Relaxed structures: CaCl2

One point defect at a time was put into CaCl2: Cl vacancy; Ca vacancy; O interstitial. The perfect cell has 24 atoms. Its lattice was held, and the atoms relaxed.

CaCl2 (Fm-3m), relaxed in PBE+D3(BJ) (SIESTA):
{"group": "Fm-3m", "cell": {"a": 6.672}, "sites": [["Ca", "4a", 0, 0, 0], ["Cl", "8c", 0.25, 0.25, 0.25]]}

A neutral Cl vacancy in CaCl2 (Fm-3m), 24-atom cell, spin-polarized, relaxed in r2SCAN (VASP):
{"group": "F-43m", "cell": {"a": 13.408}, "sites": [["Ca", "16e", 0.1241, 0.1241, 0.8759], ["Ca", "16e", 0.1256, 0.1256, 0.3744], ["Cl", "4a", 0, 0, 0], ["Cl", "4b", 0, 0, 0.5], ["Cl", "4d", 0.25, 0.25, 0.75], ["Cl", "24f", 0, 0, 0.2493], ["Cl", "24g", 0.0056, 0.25, 0.25]]}

A neutral Cl vacancy in CaCl2 (Fm-3m), 24-atom cell, spin-polarized, relaxed in PBEsol (Quantum ESPRESSO):
{"group": "F-43m", "cell": {"a": 13.248}, "sites": [["Ca", "16e", 0.1246, 0.1246, 0.8754], ["Ca", "16e", 0.1259, 0.1259, 0.3741], ["Cl", "4b", 0, 0, 0.5], ["Cl", "4c", 0.25, 0.25, 0.25], ["Cl", "4d", 0.25, 0.25, 0.75], ["Cl", "24f", 0, 0, 0.244], ["Cl", "24g", 0.0007, 0.25, 0.25]]}

A neutral Cl vacancy in CaCl2 (Fm-3m), 24-atom cell, spin-polarized, relaxed in PBE+D3(BJ) (SIESTA) (doubtful):
{"group": "F-43m", "cell": {"a": 13.344}, "sites": [["Ca", "16e", 0.1239, 0.1239, 0.1239], ["Ca", "16e", 0.1265, 0.1265, 0.6265], ["Cl", "4a", 0, 0, 0], ["Cl", "4b", 0, 0, 0.5], ["Cl", "4c", 0.25, 0.25, 0.25], ["Cl", "24f", 0, 0, 0.2491], ["Cl", "24g", 0.0072, 0.25, 0.75]]}

A neutral Ca vacancy in CaCl2 (Fm-3m), 24-atom cell, spin-polarized, relaxed in r2SCAN (VASP):
{"group": "Fm-3m", "cell": {"a": 13.408}, "sites": [["Ca", "4b", 0, 0, 0.5], ["Ca", "24d", 0, 0.25, 0.25], ["Cl", "32f", 0.1234, 0.1234, 0.3766], ["Cl", "32f", 0.1296, 0.1296, 0.1296]]}

A neutral Ca vacancy in CaCl2 (Fm-3m), 24-atom cell, spin-polarized, relaxed in PBEsol (Quantum ESPRESSO) (doubtful):
{"group": "Fm-3m", "cell": {"a": 13.248}, "sites": [["Ca", "4b", 0, 0, 0.5], ["Ca", "24d", 0, 0.25, 0.25], ["Cl", "32f", 0.1233, 0.1233, 0.3767], ["Cl", "32f", 0.13, 0.13, 0.13]]}

A neutral Ca vacancy in CaCl2 (Fm-3m), 24-atom cell, spin-polarized, relaxed in PBE+D3(BJ) (SIESTA):
{"group": "Fm-3m", "cell": {"a": 13.344}, "sites": [["Ca", "4b", 0, 0, 0.5], ["Ca", "24d", 0, 0.25, 0.25], ["Cl", "32f", 0.1239, 0.1239, 0.3761], ["Cl", "32f", 0.1278, 0.1278, 0.1278]]}

A neutral O interstitial in CaCl2 (Fm-3m), 24-atom cell, relaxed in r2SCAN (VASP):
25
Lattice="-4.7406 -4.7406 6.7042 -4.7406 4.7406 6.7042 -9.4812 0 0" pbc="T T T"
O -7.771 -0.66 1.676
Cl -2.357 -0.003 1.693
Cl -6.594 0.517 1.676
Ca -11.823 2.374 3.37
Cl -9.489 -2.353 5.017
Cl -4.725 -2.355 5.028
Cl -11.818 0.033 5.028
Cl -7.131 0.031 4.951
Cl -9.428 2.424 5.028
Cl -4.723 2.363 5.039
Ca -4.768 -0.069 6.675
Ca -9.478 0.028 6.687
Ca -14.155 4.632 6.828
Cl -9.531 2.43 8.344
Cl -14.162 -2.42 8.417
Cl -9.413 -2.302 8.38
Cl -7.181 -0.07 8.38
Cl -11.855 0.013 8.363
Cl -14.427 2.165 8.38
Ca -11.96 2.437 9.933
Ca -7.18 2.343 10.086
Ca -11.835 -2.169 10.186
Cl -11.755 0.097 11.732
Cl -16.561 -0.021 11.81
Ca -14.021 0.017 13.278

A neutral O interstitial in CaCl2 (Fm-3m), 24-atom cell, relaxed in PBEsol (Quantum ESPRESSO):
25
Lattice="-4.6838 -4.6838 6.6239 -4.6838 4.6838 6.6239 -9.3676 0 0" pbc="T T T"
O -7.682 -0.656 1.656
Cl -2.324 0.002 1.675
Cl -6.496 0.529 1.656
Ca -11.681 2.341 3.333
Cl -7.041 0.038 4.895
Cl -9.371 -2.318 4.957
Cl -4.677 -2.335 4.968
Cl -11.686 0.023 4.968
Cl -4.66 2.339 4.979
Cl -9.325 2.385 4.968
Ca -4.712 -0.072 6.592
Ca -9.368 0.029 6.603
Ca -13.979 4.577 6.751
Cl -9.408 2.405 8.242
Cl -13.988 -2.382 8.318
Cl -9.312 -2.286 8.28
Cl -7.106 -0.08 8.28
Cl -11.707 0.018 8.261
Cl -14.261 2.133 8.28
Ca -11.817 2.415 9.809
Ca -7.098 2.314 9.967
Ca -11.698 -2.141 10.07
Cl -11.616 0.094 11.592
Cl -16.355 -0.015 11.665
Ca -13.85 0.011 13.113

A neutral O interstitial in CaCl2 (Fm-3m), 24-atom cell, relaxed in PBE+D3(BJ) (SIESTA):
25
Lattice="-4.7179 -4.7179 6.6721 -4.7179 4.7179 6.6721 -9.4358 0 0" pbc="T T T"
O -7.76 -0.683 1.668
Cl -2.34 0.004 1.687
Cl -6.544 0.533 1.668
Ca -11.765 2.36 3.357
Cl -7.089 0.041 4.934
Cl -4.72 -2.361 5.004
Cl -9.438 -2.334 4.994
Cl -11.776 0.019 5.004
Cl -9.397 2.398 5.004
Cl -4.693 2.357 5.015
Ca -4.747 -0.075 6.64
Ca -9.435 0.03 6.651
Ca -14.082 4.62 6.792
Cl -9.366 -2.289 8.34
Cl -7.151 -0.074 8.34
Cl -11.791 0.019 8.321
Cl -14.365 2.148 8.34
Cl -9.471 2.422 8.303
Cl -14.09 -2.394 8.378
Ca -11.892 2.431 9.888
Ca -7.151 2.33 10.04
Ca -11.786 -2.156 10.146
Cl -16.472 -0.012 11.746
Cl -11.7 0.095 11.676
Ca -13.951 0.008 13.207
